Computed properties of La2Ir2Pt2P3 (I-4m2)

The starting structure is a calculated one, made by putting other elements into a structure from the Materials Project or the Crystallography Open Database and relaxing it with the learned potential PET-OMat.

Method
Our DFT code relaxed the cell in r2SCAN, with our DFT code's soft PAW datasets, plane waves to 500 eV, Gaussian smearing of 0.1 eV. That geometry also served for the hybrid HSE06 (our DFT code). A copy was also relaxed with PBEsol (our DFT code) and the machine-learned potential PET-MAD-S 1.6.

Computing times, on virtual CPUs of a shared AMD EPYC server
Method | k-points | One run
r2SCAN (our DFT code) | 8×8×8 | 1.7 min on 1 CPU
r2SCAN (VASP) | 8×8×8 | not given
PBEsol (our DFT code) | 8×8×8 | 78 s on 2 CPUs
r2SCAN+SOC (our DFT code) | 8×8×8 | 2 min on 2 CPUs
HSE06 (our DFT code) | 8×8×8 | 3.6 min on 12 CPUs
HISS (our DFT code) | 8×8×8 | 79 s on 12 CPUs
PET-MAD-S 1.6 | n/a | under 1 s on 1 CPU
One run is the wall time to compute the 9-atom cell from scratch, at fixed geometry with those k-points, plus any analysis of its bands, orbitals and charges, which differs between methods.

The formation energy's elemental references include orthorhombic P. HSE06 tends to make a metal's bands too wide and its moments too large, so a GGA is often nearer to measurement. The density of states is a broadened average over interpolated bands, and can be 20% or more from the value at the Fermi level itself.

Structure
The crystal is tetragonal, I-4m2 (No. 119), with a = 4.109 Å, c = 19.524 Å. Its sites are P 2d (1/2, 0, 1/4), 4e (0, 0, 0.4294); La 4e (0, 0, 0.1275); Ir 4f (0, 1/2, 0.0011); Pt 4e (0, 0, 0.3076).

Stability
At 0 K, PBEsol finds no imaginary vibration at the zone centre.

Properties
Formation energy (eV/atom): r2SCAN gives −1.257, PBEsol gives −1.177, PET-MAD-S 1.6 gives −1.201
Volume per atom (Å³): r2SCAN gives 18.31, PBEsol gives 17.87, PET-MAD-S 1.6 gives 18.43
Bulk modulus (GPa): PBEsol gives 174, PET-MAD-S 1.6 gives 134
Density of states at E_F (states/eV per atom): r2SCAN gives 0.37, HSE06 gives 0.25, PBEsol gives 0.35
Shear modulus (GPa): PBEsol gives 79, PET-MAD-S 1.6 gives 56
Debye temperature from elasticity (K): PBEsol gives 328, PET-MAD-S 1.6 gives 279
Highest phonon at Γ (cm⁻¹): PBEsol gives 448, PET-MAD-S 1.6 gives 374

It has no band gap in r2SCAN. It has none in HSE06 or HISS either.